Hf2Ir2Co2ZnIn (P-4m2)

Hf2Ir2Co2ZnIn was modelled from HfIrCoIn (F-43m) by replacing 50% of the In by Zn in an ordered pattern.

Method
r2SCAN: meta-GGA DFT (VASP), gave the structure
PBEsol: plane-wave DFT (VASP), relaxed for itself
PBEsol+SOC: plane-wave DFT (VASP), at the r2SCAN geometry

Computing times, on virtual CPUs of a shared Intel Xeon server
Method | k-points | One run
r2SCAN (VASP) | 9×9×6 | not given
PBEsol (VASP) | 9×9×6 | not given
PBEsol+SOC (VASP) | 9×9×6 | not given
TPSS (VASP) | 9×9×6 | not given
MS0 (VASP) | 9×9×6 | not given
PBEsol+DMFT (w2dynamics) | 8×8×6 | 6.6 min on 8 CPUs
One run is the wall time to compute the 8-atom cell from scratch, at fixed geometry with those k-points, plus any analysis of its bands, orbitals and charges, which differs between methods. DMFT's k-points and times are for primitive cells, which can have fewer atoms, and one run covers its bands and all the iterations of its loop.

r2SCAN tends to overstate a metal's moments. Optical values are for the mean permittivity over polarisations, from direct transitions, broadened by 0.1 eV or more, and lack excitons, local fields and phonons. They have a k-mesh of their own (14×14×10), which can leave them a few per cent off. Free electrons have Gaussian fillings of 0.2 eV here, and an assumed damping of 0.1 eV. In tests on known metals, the reflectance of orange or red light was typically 5 points off, but up to 30 in coloured ones such as copper and gold. In tests on known crystals, the index and extinction at 193 nm were typically 0.1 off, and at times 0.6. The spins were started parallel, and another order may lie lower.

Properties
Property | r2SCAN | PBEsol | PBEsol+SOC
Formation energy (eV/atom) | −0.571 | −0.500 | n/a
Spin moment per atom (μB) | 0.16 | 0.13 | 0.14
Volume per atom (Å³) | 15.46 | 15.03 | n/a
Reflectance at 589 nm (%) | 48.8 | 51.4 | n/a
Refractive index at 589 nm | 4.25 | 3.36 | n/a
Extinction coefficient at 193 nm | 2.21 | 2.21 | n/a

It has no band gap in r2SCAN. In GPAW, PBEsol gives an extinction coefficient at 193 nm of 2.02 (while in VASP it gives 2.21). r2SCAN-L in the program VASP has no result, as it failed a test of convergence. Dynamical mean-field theory (PBEsol+DMFT in w2dynamics; U = 7.3 eV and J = 0.88 eV on Co d) describes the paramagnet at 600 K. Such results depend on U and J. The paramagnet is a Fermi liquid. It has a mass enhancement of 1.8 and no large unscreened d moment.

Stability
At 0 K, the machine-learned potential PET-OMat-S finds no imaginary vibration in a supercell of 64 atoms.

Structure
The crystal is tetragonal (P-4m2). Its primitive cell in extended XYZ format, in Å:
8
Lattice="0 -3.1389 3.1389 0 -3.1389 -3.1389 6.2773 0 0" pbc="T T T"
Co 4.649 -1.569 -1.569
Co 1.628 -1.569 1.569
Zn 3.139 0 0
In 0 -3.139 0
Hf 0 0 0
Hf 3.139 -3.139 0
Ir 1.612 -1.569 -1.569
Ir 4.665 -1.569 1.569